Relaxed structures: MoCu5

One point defect at a time was put into MoCu5: Cu vacancy (next to 9 Cu and 3 Mo); Cu vacancy (next to 10 Cu and 2 Mo). The perfect cell has 36 atoms. Its lattice was held, and the atoms relaxed.

MoCu5 (R-3c), relaxed in PBEsol:
{"group": "R-3c", "cell": {"a": 4.452, "c": 25.47}, "sites": [["Cu", "12c", 0, 0, 0.1652], ["Cu", "18e", 0, 0.3263, 0.75], ["Mo", "6b", 0, 0, 0]]}

A neutral Cu vacancy (next to 9 Cu and 3 Mo) in MoCu5 (R-3c), 36-atom cell, relaxed in r2SCAN:
35
Lattice="0 7.7452 0 6.7075 3.8726 0 -2.2358 -1.2909 -8.5265" pbc="T T T"
Cu 2.241 1.297 -8.48
Mo 0.003 2.581 -8.504
Cu -0.01 5.157 -8.48
Cu 4.473 5.165 -8.478
Cu -0.75 1.249 -6.389
Cu 1.528 2.593 -6.363
Cu -0.799 3.819 -6.367
Cu 3.7 3.896 -6.373
Cu 1.481 5.125 -6.381
Cu -0.714 6.467 -6.4
Cu 3.698 6.518 -6.385
Cu 1.459 7.765 -6.403
Cu 3.793 9.026 -6.384
Cu 0.001 0.001 -4.258
Cu 0.081 2.535 -4.303
Cu 4.477 2.674 -4.31
Mo -0.131 5.088 -4.256
Mo 4.473 5.327 -4.255
Cu 2.156 6.411 -4.314
Mo 2.375 8.956 -4.257
Cu 2.24 3.874 -4.202
Cu 0.757 1.308 -2.158
Cu 5.196 3.869 -2.159
Cu 0.757 6.44 -2.16
Cu 5.148 9.076 -2.151
Cu 3.012 2.578 -2.123
Cu 0.728 3.848 -2.123
Cu 2.969 5.195 -2.123
Cu 5.293 6.487 -2.142
Cu 2.979 7.665 -2.148
Mo -0.001 0.006 -0.02
Cu -0.004 5.167 -0.044
Cu 4.475 5.165 -0.032
Mo 4.467 7.743 -0.022
Cu 2.234 9.033 -0.039

A neutral Cu vacancy (next to 9 Cu and 3 Mo) in MoCu5 (R-3c), 36-atom cell, relaxed in PBEsol:
35
Lattice="0 7.7109 0 6.6779 3.8555 0 -2.226 -1.2852 -8.49" pbc="T T T"
Mo 0.004 2.569 -8.467
Cu 2.231 1.29 -8.445
Cu -0.01 5.134 -8.445
Cu 4.453 5.144 -8.443
Cu -0.746 1.246 -6.36
Cu 1.471 5.103 -6.355
Cu -0.713 6.437 -6.37
Cu 3.679 6.49 -6.358
Cu 1.456 7.729 -6.375
Cu 3.778 8.987 -6.354
Cu 1.523 2.579 -6.338
Cu -0.795 3.799 -6.338
Cu 3.685 3.882 -6.348
Cu 0.084 2.522 -4.282
Cu 4.456 2.666 -4.289
Cu 2.143 6.381 -4.294
Cu 0.001 0.001 -4.237
Cu 2.23 3.857 -4.189
Mo -0.13 5.063 -4.238
Mo 4.451 5.304 -4.238
Mo 2.365 8.918 -4.239
Cu 0.756 1.298 -2.146
Cu 2.995 2.567 -2.114
Cu 0.728 3.833 -2.115
Cu 5.174 3.857 -2.146
Cu 2.957 5.167 -2.114
Cu 0.749 6.411 -2.148
Cu 5.269 6.462 -2.138
Cu 2.967 7.628 -2.144
Cu 5.122 9.036 -2.146
Mo -0.001 0.006 -0.015
Cu -0.005 5.144 -0.044
Cu 4.455 5.142 -0.032
Mo 4.446 7.709 -0.025
Cu 2.225 8.992 -0.038

A neutral Cu vacancy (next to 10 Cu and 2 Mo) in MoCu5 (R-3c), 36-atom cell, relaxed in r2SCAN:
35
Lattice="0 7.7452 0 6.7075 3.8726 0 -2.2358 -1.2909 -8.5265" pbc="T T T"
Cu -2.21 1.318 -8.465
Cu 2.241 1.311 -8.507
Cu 0.021 5.194 -8.485
Mo 2.244 6.474 -8.503
Cu -0.764 1.324 -6.395
Cu 1.486 2.607 -6.422
Cu -0.783 3.882 -6.433
Cu 3.707 3.89 -6.368
Cu 1.503 5.141 -6.395
Cu -0.744 6.516 -6.398
Cu 3.737 6.492 -6.357
Cu 1.436 7.775 -6.391
Cu 3.734 9.023 -6.395
Mo 2.226 1.29 -4.252
Cu -0.037 2.573 -4.325
Cu 4.452 2.588 -4.282
Mo -0.021 5.166 -4.286
Cu 2.199 6.451 -4.305
Cu -0.03 0.007 -4.231
Cu 2.208 3.875 -4.225
Cu 4.459 7.739 -4.208
Mo 4.402 5.165 -4.144
Cu 0.747 3.801 -2.183
Cu 0.75 1.282 -2.132
Cu 3.033 2.547 -2.141
Cu 5.221 3.81 -2.122
Cu 0.853 6.373 -2.131
Cu 5.278 6.418 -2.08
Cu 2.998 7.612 -2.132
Cu 5.22 9.031 -2.132
Mo 2.27 3.934 -0.119
Cu 0.012 5.171 -0.055
Mo 0.006 0.008 -0.011
Cu 2.245 1.321 -0.032
Cu 4.484 5.189 -0.038

A neutral Cu vacancy (next to 10 Cu and 2 Mo) in MoCu5 (R-3c), 36-atom cell, relaxed in PBEsol:
35
Lattice="0 7.7109 0 6.6779 3.8555 0 -2.226 -1.2852 -8.49" pbc="T T T"
Cu 2.23 1.304 -8.47
Cu 0.021 5.17 -8.45
Mo 2.234 6.442 -8.47
Cu -2.201 1.31 -8.433
Cu -0.763 1.321 -6.367
Cu 1.479 2.595 -6.392
Cu -0.778 3.867 -6.403
Cu 1.497 5.119 -6.367
Cu -0.74 6.484 -6.37
Cu 1.432 7.738 -6.365
Cu 3.716 8.986 -6.367
Cu 3.691 3.872 -6.343
Cu 3.718 6.463 -6.332
Cu -0.034 2.561 -4.302
Cu 4.434 2.577 -4.265
Mo -0.018 5.142 -4.265
Cu 2.19 6.422 -4.285
Cu -0.029 0.006 -4.211
Mo 2.217 1.282 -4.235
Cu 2.2 3.857 -4.207
Cu 4.441 7.705 -4.194
Mo 4.383 5.144 -4.129
Cu 0.743 3.786 -2.171
Cu 0.748 1.275 -2.122
Cu 3.017 2.541 -2.135
Cu 5.194 3.798 -2.11
Cu 0.847 6.343 -2.118
Cu 5.253 6.391 -2.074
Cu 2.987 7.578 -2.127
Cu 5.195 8.993 -2.122
Mo 2.258 3.917 -0.116
Cu 0.01 5.147 -0.051
Mo 0.007 0.007 -0.01
Cu 2.235 1.313 -0.034
Cu 4.463 5.164 -0.038
